Relaxed structures: LaSeCl

One point defect at a time was put into LaSeCl: La vacancy; Cl interstitial. The perfect cell has 24 atoms. Its lattice was held, and the atoms relaxed.

A neutral La vacancy in LaSeCl (Pnma), 24-atom cell, spin-polarized, relaxed in r2SCAN:
23
Lattice="0 -8.7396 0 7.6466 -4.3698 0 0 4.3698 9.145" pbc="T T T"
Cl 2.759 -9.97 0.597
Cl 2.759 -5.325 0.597
Se 0.109 -3.277 0.735
La 5.608 -9.908 1.297
La 5.608 -5.386 1.297
Se 0.303 -7.647 1.554
Se 4.027 -7.647 2.961
Se 4.038 -3.277 3.03
La 1.984 -5.541 3.509
La 1.984 -1.014 3.509
Cl 6.655 -9.796 3.944
Cl 6.655 -5.499 3.944
Cl 0.91 -3.277 5.185
Cl 0.998 1.092 5.173
La 5.607 -3.277 5.729
Se 3.472 -5.304 6.17
Se 3.472 -1.25 6.17
La 2.457 1.092 7.647
Se 7.469 -5.027 7.924
Se 7.469 -1.527 7.924
La 1.843 -3.277 7.957
Cl 5.214 -7.647 8.48
Cl 4.676 -3.277 8.63

A neutral La vacancy in LaSeCl (Pnma), 24-atom cell, spin-polarized, relaxed in PBEsol:
23
Lattice="0 -8.6007 0 7.5241 -4.3003 0 0 4.3003 9.0096" pbc="T T T"
Cl 2.708 -9.794 0.583
Cl 2.708 -5.257 0.583
Se 0.134 -3.225 0.758
La 5.512 -9.744 1.277
La 5.512 -5.307 1.277
Se 0.298 -7.526 1.551
Se 3.967 -7.526 2.915
Se 3.963 -3.225 2.974
La 1.923 -5.443 3.438
La 1.923 -1.007 3.438
Cl 6.531 -9.631 3.903
Cl 6.531 -5.42 3.903
Cl 0.897 -3.225 5.102
Cl 0.981 1.075 5.1
La 5.544 -3.225 5.646
Se 3.423 -5.217 6.071
Se 3.423 -1.234 6.071
La 2.415 1.075 7.544
Se 7.358 -4.954 7.811
La 1.817 -3.225 7.831
Se 7.358 -1.497 7.811
Cl 5.15 -7.526 8.341
Cl 4.621 -3.225 8.494

A neutral Cl interstitial in LaSeCl (Pnma), 24-atom cell, relaxed in r2SCAN:
25
Lattice="0 -8.7396 0 7.6466 -4.3698 0 0 4.3698 9.145" pbc="T T T"
Cl 2.803 -9.991 0.496
Cl 2.751 -5.504 0.757
La 5.754 -5.495 1.144
La 5.837 -9.925 1.251
Se 0.271 -3.299 1.533
Se 0.232 -7.731 1.588
Se 3.997 -7.719 2.782
Se 4.151 -3.266 3.012
La 1.72 -1.141 3.103
La 1.993 -5.397 3.502
Cl 6.793 -9.711 4.006
Cl 6.508 -5.498 3.992
Se 3.841 -0.159 4.859
Cl 0.876 1.027 5.13
Cl 1.219 -3.11 5.193
La 5.595 -3.193 5.769
La 6.057 -7.47 6.005
Se 3.546 -5.443 6.162
Cl 3.39 -1.516 7.001
Se 7.284 -1.154 7.552
Se 7.379 -5.452 7.69
La 1.803 1.04 7.916
La 1.76 -3.453 8.143
Cl 4.807 1.028 8.578
Cl 4.898 -3.434 8.72

A neutral Cl interstitial in LaSeCl (Pnma), 24-atom cell, relaxed in PBEsol:
25
Lattice="0 -8.6007 0 7.5241 -4.3003 0 0 4.3003 9.0096" pbc="T T T"
Cl 2.766 -9.841 0.486
Cl 2.71 -5.42 0.739
La 5.657 -5.412 1.134
La 5.726 -9.776 1.24
Se 0.269 -3.267 1.505
Se 0.233 -7.588 1.575
Se 3.935 -7.6 2.763
Se 4.084 -3.217 2.959
La 1.681 -1.131 3.042
La 1.929 -5.311 3.428
Cl 6.404 -5.388 3.926
Cl 6.657 -9.539 3.961
Se 3.749 -0.196 4.836
Cl 0.857 1.025 5.034
Cl 1.218 -3.053 5.127
La 5.514 -3.134 5.697
La 5.961 -7.339 5.893
Se 3.485 -5.365 6.071
Cl 3.37 -1.489 6.931
Se 7.171 -1.141 7.439
Se 7.261 -5.347 7.564
La 1.815 1.025 7.76
La 1.732 -3.402 8.024
Cl 4.743 1.012 8.444
Cl 4.814 -3.39 8.594
